Relaxed structures: Na3TeF

Biaxial strain was applied to Na3TeF in the (001) plane. Positive strain is tensile. Indices refer to the conventional cell of the ordered crystal (Pm-3m). The atoms and the rest of the lattice relaxed, so that the only stress is the imposed one.

Na3TeF (Pm-3m), relaxed in mBEEF (VASP):
{"group": "Pm-3m", "cell": {"a": 4.642}, "sites": [["F", "1b", 0.5, 0.5, 0.5], ["Na", "3c", 0, 0.5, 0.5], ["Te", "1a", 0, 0, 0]]}

Na3TeF (Pm-3m), relaxed in r2SCAN+D3(BJ) (GPAW):
{"group": "Pm-3m", "cell": {"a": 4.629}, "sites": [["F", "1b", 0.5, 0.5, 0.5], ["Na", "3c", 0, 0.5, 0.5], ["Te", "1a", 0, 0, 0]]}

Na3TeF (Pm-3m), relaxed in HSE12+SOC (our DFT code):
{"group": "Pm-3m", "cell": {"a": 4.679}, "sites": [["F", "1b", 0.5, 0.5, 0.5], ["Na", "3c", 0, 0.5, 0.5], ["Te", "1a", 0, 0, 0]]}

Na3TeF (Pm-3m), relaxed in WC (SIESTA):
{"group": "Pm-3m", "cell": {"a": 4.693}, "sites": [["F", "1b", 0.5, 0.5, 0.5], ["Na", "3c", 0, 0.5, 0.5], ["Te", "1a", 0, 0, 0]]}

Na3TeF (Pm-3m), -0.8% biaxial strain in the (001) plane, relaxed in HSE06 (our DFT code):
{"group": "P4/mmm", "cell": {"a": 4.649, "c": 4.707}, "sites": [["F", "1d", 0.5, 0.5, 0.5], ["Na", "1c", 0.5, 0.5, 0], ["Na", "2e", 0, 0.5, 0.5], ["Te", "1a", 0, 0, 0]]}

Na3TeF (Pm-3m), -0.8% biaxial strain in the (001) plane, relaxed in PBEsol (GPAW):
{"group": "P4/mmm", "cell": {"a": 4.63, "c": 4.688}, "sites": [["F", "1d", 0.5, 0.5, 0.5], ["Na", "1c", 0.5, 0.5, 0], ["Na", "2e", 0, 0.5, 0.5], ["Te", "1a", 0, 0, 0]]}

Na3TeF (Pm-3m), -0.8% biaxial strain in the (001) plane, relaxed in r2SCAN (our DFT code):
{"group": "P4/mmm", "cell": {"a": 4.63, "c": 4.687}, "sites": [["F", "1d", 0.5, 0.5, 0.5], ["Na", "1c", 0.5, 0.5, 0], ["Na", "2e", 0, 0.5, 0.5], ["Te", "1a", 0, 0, 0]]}

Na3TeF (Pm-3m), -0.8% biaxial strain in the (001) plane, relaxed in LDA (our DFT code):
{"group": "P4/mmm", "cell": {"a": 4.529, "c": 4.585}, "sites": [["F", "1d", 0.5, 0.5, 0.5], ["Na", "1c", 0.5, 0.5, 0], ["Na", "2e", 0, 0.5, 0.5], ["Te", "1a", 0, 0, 0]]}

Na3TeF (Pm-3m), -0.8% biaxial strain in the (001) plane, relaxed in mBEEF (VASP):
{"group": "P4/mmm", "cell": {"a": 4.607, "c": 4.665}, "sites": [["F", "1d", 0.5, 0.5, 0.5], ["Na", "1c", 0.5, 0.5, 0], ["Na", "2e", 0, 0.5, 0.5], ["Te", "1a", 0, 0, 0]]}

Na3TeF (Pm-3m), -0.8% biaxial strain in the (001) plane, relaxed in r2SCAN+D3(BJ) (GPAW):
{"group": "P4/mmm", "cell": {"a": 4.592, "c": 4.647}, "sites": [["F", "1d", 0.5, 0.5, 0.5], ["Na", "1c", 0.5, 0.5, 0], ["Na", "2e", 0, 0.5, 0.5], ["Te", "1a", 0, 0, 0]]}

Na3TeF (Pm-3m), -0.8% biaxial strain in the (001) plane, relaxed in HSE12+SOC (our DFT code):
{"group": "P4/mmm", "cell": {"a": 4.642, "c": 4.7}, "sites": [["F", "1d", 0.5, 0.5, 0.5], ["Na", "1c", 0.5, 0.5, 0], ["Na", "2e", 0, 0.5, 0.5], ["Te", "1a", 0, 0, 0]]}

Na3TeF (Pm-3m), -0.8% biaxial strain in the (001) plane, relaxed in WC (SIESTA):
{"group": "P4/mmm", "cell": {"a": 4.655, "c": 4.712}, "sites": [["F", "1d", 0.5, 0.5, 0.5], ["Na", "1c", 0.5, 0.5, 0], ["Na", "2e", 0, 0.5, 0.5], ["Te", "1a", 0, 0, 0]]}

Na3TeF (Pm-3m), -1.6% biaxial strain in the (001) plane, relaxed in HSE06 (our DFT code):
{"group": "P4/mmm", "cell": {"a": 4.611, "c": 4.729}, "sites": [["F", "1d", 0.5, 0.5, 0.5], ["Na", "1c", 0.5, 0.5, 0], ["Na", "2e", 0, 0.5, 0.5], ["Te", "1a", 0, 0, 0]]}

Na3TeF (Pm-3m), -1.6% biaxial strain in the (001) plane, relaxed in PBEsol (GPAW):
{"group": "P4/mmm", "cell": {"a": 4.592, "c": 4.709}, "sites": [["F", "1d", 0.5, 0.5, 0.5], ["Na", "1c", 0.5, 0.5, 0], ["Na", "2e", 0, 0.5, 0.5], ["Te", "1a", 0, 0, 0]]}

Na3TeF (Pm-3m), -1.6% biaxial strain in the (001) plane, relaxed in r2SCAN (our DFT code):
{"group": "P4/mmm", "cell": {"a": 4.593, "c": 4.707}, "sites": [["F", "1d", 0.5, 0.5, 0.5], ["Na", "1c", 0.5, 0.5, 0], ["Na", "2e", 0, 0.5, 0.5], ["Te", "1a", 0, 0, 0]]}

Na3TeF (Pm-3m), -1.6% biaxial strain in the (001) plane, relaxed in LDA (our DFT code):
{"group": "P4/mmm", "cell": {"a": 4.492, "c": 4.606}, "sites": [["F", "1d", 0.5, 0.5, 0.5], ["Na", "1c", 0.5, 0.5, 0], ["Na", "2e", 0, 0.5, 0.5], ["Te", "1a", 0, 0, 0]]}

Na3TeF (Pm-3m), -1.6% biaxial strain in the (001) plane, relaxed in mBEEF (VASP):
{"group": "P4/mmm", "cell": {"a": 4.569, "c": 4.686}, "sites": [["F", "1d", 0.5, 0.5, 0.5], ["Na", "1c", 0.5, 0.5, 0], ["Na", "2e", 0, 0.5, 0.5], ["Te", "1a", 0, 0, 0]]}

Na3TeF (Pm-3m), -1.6% biaxial strain in the (001) plane, relaxed in r2SCAN+D3(BJ) (GPAW):
{"group": "P4/mmm", "cell": {"a": 4.555, "c": 4.666}, "sites": [["F", "1d", 0.5, 0.5, 0.5], ["Na", "1c", 0.5, 0.5, 0], ["Na", "2e", 0, 0.5, 0.5], ["Te", "1a", 0, 0, 0]]}

Na3TeF (Pm-3m), -1.6% biaxial strain in the (001) plane, relaxed in HSE12+SOC (our DFT code):
{"group": "P4/mmm", "cell": {"a": 4.604, "c": 4.722}, "sites": [["F", "1d", 0.5, 0.5, 0.5], ["Na", "1c", 0.5, 0.5, 0], ["Na", "2e", 0, 0.5, 0.5], ["Te", "1a", 0, 0, 0]]}

Na3TeF (Pm-3m), -1.6% biaxial strain in the (001) plane, relaxed in WC (SIESTA):
{"group": "P4/mmm", "cell": {"a": 4.618, "c": 4.732}, "sites": [["F", "1d", 0.5, 0.5, 0.5], ["Na", "1c", 0.5, 0.5, 0], ["Na", "2e", 0, 0.5, 0.5], ["Te", "1a", 0, 0, 0]]}

Na3TeF (Pm-3m), -2.4% biaxial strain in the (001) plane, relaxed in HSE06 (our DFT code):
{"group": "P4/mmm", "cell": {"a": 4.574, "c": 4.752}, "sites": [["F", "1d", 0.5, 0.5, 0.5], ["Na", "1c", 0.5, 0.5, 0], ["Na", "2e", 0, 0.5, 0.5], ["Te", "1a", 0, 0, 0]]}

Na3TeF (Pm-3m), -2.4% biaxial strain in the (001) plane, relaxed in PBEsol (GPAW):
{"group": "P4/mmm", "cell": {"a": 4.555, "c": 4.731}, "sites": [["F", "1d", 0.5, 0.5, 0.5], ["Na", "1c", 0.5, 0.5, 0], ["Na", "2e", 0, 0.5, 0.5], ["Te", "1a", 0, 0, 0]]}

Na3TeF (Pm-3m), -2.4% biaxial strain in the (001) plane, relaxed in r2SCAN (our DFT code):
{"group": "P4/mmm", "cell": {"a": 4.556, "c": 4.728}, "sites": [["F", "1d", 0.5, 0.5, 0.5], ["Na", "1c", 0.5, 0.5, 0], ["Na", "2e", 0, 0.5, 0.5], ["Te", "1a", 0, 0, 0]]}

Na3TeF (Pm-3m), -2.4% biaxial strain in the (001) plane, relaxed in LDA (our DFT code):
{"group": "P4/mmm", "cell": {"a": 4.456, "c": 4.628}, "sites": [["F", "1d", 0.5, 0.5, 0.5], ["Na", "1c", 0.5, 0.5, 0], ["Na", "2e", 0, 0.5, 0.5], ["Te", "1a", 0, 0, 0]]}

Na3TeF (Pm-3m), -2.4% biaxial strain in the (001) plane, relaxed in mBEEF (VASP):
{"group": "P4/mmm", "cell": {"a": 4.532, "c": 4.709}, "sites": [["F", "1d", 0.5, 0.5, 0.5], ["Na", "1c", 0.5, 0.5, 0], ["Na", "2e", 0, 0.5, 0.5], ["Te", "1a", 0, 0, 0]]}

Na3TeF (Pm-3m), -2.4% biaxial strain in the (001) plane, relaxed in r2SCAN+D3(BJ) (GPAW):
{"group": "P4/mmm", "cell": {"a": 4.518, "c": 4.685}, "sites": [["F", "1d", 0.5, 0.5, 0.5], ["Na", "1c", 0.5, 0.5, 0], ["Na", "2e", 0, 0.5, 0.5], ["Te", "1a", 0, 0, 0]]}

Na3TeF (Pm-3m), -2.4% biaxial strain in the (001) plane, relaxed in HSE12+SOC (our DFT code):
{"group": "P4/mmm", "cell": {"a": 4.567, "c": 4.745}, "sites": [["F", "1d", 0.5, 0.5, 0.5], ["Na", "1c", 0.5, 0.5, 0], ["Na", "2e", 0, 0.5, 0.5], ["Te", "1a", 0, 0, 0]]}

Na3TeF (Pm-3m), -2.4% biaxial strain in the (001) plane, relaxed in WC (SIESTA):
{"group": "P4/mmm", "cell": {"a": 4.58, "c": 4.751}, "sites": [["F", "1d", 0.5, 0.5, 0.5], ["Na", "1c", 0.5, 0.5, 0], ["Na", "2e", 0, 0.5, 0.5], ["Te", "1a", 0, 0, 0]]}

Na3TeF (Pm-3m), -2.4% biaxial strain in the (001) plane, other dimensions held, relaxed in HSE06 (our DFT code):
{"group": "P4/mmm", "cell": {"a": 4.574, "c": 4.686}, "sites": [["F", "1d", 0.5, 0.5, 0.5], ["Na", "1c", 0.5, 0.5, 0], ["Na", "2e", 0, 0.5, 0.5], ["Te", "1a", 0, 0, 0]]}

Na3TeF (Pm-3m), -2.4% biaxial strain in the (001) plane, other dimensions held, relaxed in PBEsol (GPAW):
{"group": "P4/mmm", "cell": {"a": 4.555, "c": 4.667}, "sites": [["F", "1d", 0.5, 0.5, 0.5], ["Na", "1c", 0.5, 0.5, 0], ["Na", "2e", 0, 0.5, 0.5], ["Te", "1a", 0, 0, 0]]}

Na3TeF (Pm-3m), -2.4% biaxial strain in the (001) plane, other dimensions held, relaxed in r2SCAN (our DFT code):
{"group": "P4/mmm", "cell": {"a": 4.556, "c": 4.668}, "sites": [["F", "1d", 0.5, 0.5, 0.5], ["Na", "1c", 0.5, 0.5, 0], ["Na", "2e", 0, 0.5, 0.5], ["Te", "1a", 0, 0, 0]]}

Na3TeF (Pm-3m), -2.4% biaxial strain in the (001) plane, other dimensions held, relaxed in LDA (our DFT code):
{"group": "P4/mmm", "cell": {"a": 4.456, "c": 4.565}, "sites": [["F", "1d", 0.5, 0.5, 0.5], ["Na", "1c", 0.5, 0.5, 0], ["Na", "2e", 0, 0.5, 0.5], ["Te", "1a", 0, 0, 0]]}

Na3TeF (Pm-3m), -2.4% biaxial strain in the (001) plane, other dimensions held, relaxed in mBEEF (VASP):
{"group": "P4/mmm", "cell": {"a": 4.532, "c": 4.644}, "sites": [["F", "1d", 0.5, 0.5, 0.5], ["Na", "1c", 0.5, 0.5, 0], ["Na", "2e", 0, 0.5, 0.5], ["Te", "1a", 0, 0, 0]]}

Na3TeF (Pm-3m), -2.4% biaxial strain in the (001) plane, other dimensions held, relaxed in r2SCAN+D3(BJ) (GPAW):
{"group": "P4/mmm", "cell": {"a": 4.518, "c": 4.629}, "sites": [["F", "1d", 0.5, 0.5, 0.5], ["Na", "1c", 0.5, 0.5, 0], ["Na", "2e", 0, 0.5, 0.5], ["Te", "1a", 0, 0, 0]]}

Na3TeF (Pm-3m), -2.4% biaxial strain in the (001) plane, other dimensions held, relaxed in HSE12+SOC (our DFT code):
{"group": "P4/mmm", "cell": {"a": 4.567, "c": 4.679}, "sites": [["F", "1d", 0.5, 0.5, 0.5], ["Na", "1c", 0.5, 0.5, 0], ["Na", "2e", 0, 0.5, 0.5], ["Te", "1a", 0, 0, 0]]}

Na3TeF (Pm-3m), -2.4% biaxial strain in the (001) plane, other dimensions held, relaxed in WC (SIESTA):
{"group": "P4/mmm", "cell": {"a": 4.58, "c": 4.693}, "sites": [["F", "1d", 0.5, 0.5, 0.5], ["Na", "1c", 0.5, 0.5, 0], ["Na", "2e", 0, 0.5, 0.5], ["Te", "1a", 0, 0, 0]]}
